Relaxed structures: ScInN2

In ScInN2, a fraction x of the In atoms was replaced by Ga. Every composition used one cell of 12 atoms with 3 of these sites, and the atoms and the lattice relaxed.

Sc3In2GaN6 (C2/m), relaxed in PBEsol:
{"group": "C2/m", "cell": {"a": 5.553, "b": 9.625, "c": 5.417, "beta": 109.91}, "sites": [["Ga", "2a", 0, 0, 0], ["In", "4g", 0, 0.333, 0], ["N", "4i", 0.2351, 0, 0.7467], ["N", "8j", 0.246, 0.1603, 0.2565], ["Sc", "2d", 0, 0.5, 0.5], ["Sc", "4h", 0, 0.1648, 0.5]]}

Sc3InGa2N6 (C2/m), relaxed in PBEsol:
{"group": "C2/m", "cell": {"a": 5.47, "b": 9.478, "c": 5.327, "beta": 109.99}, "sites": [["Ga", "4g", 0, 0.1668, 0], ["In", "2b", 0, 0.5, 0], ["N", "4i", 0.2371, 0, 0.2491], ["N", "8j", 0.2441, 0.1731, 0.7525], ["Sc", "2c", 0, 0, 0.5], ["Sc", "4h", 0, 0.3324, 0.5]]}

ScGaN2 (C2/m), relaxed in PBEsol:
{"group": "C2/m", "cell": {"a": 5.378, "b": 3.105, "c": 5.233, "beta": 110.01}, "sites": [["Ga", "2d", 0, 0.5, 0.5], ["N", "4i", 0.247, 0, 0.7408], ["Sc", "2a", 0, 0, 0]]}
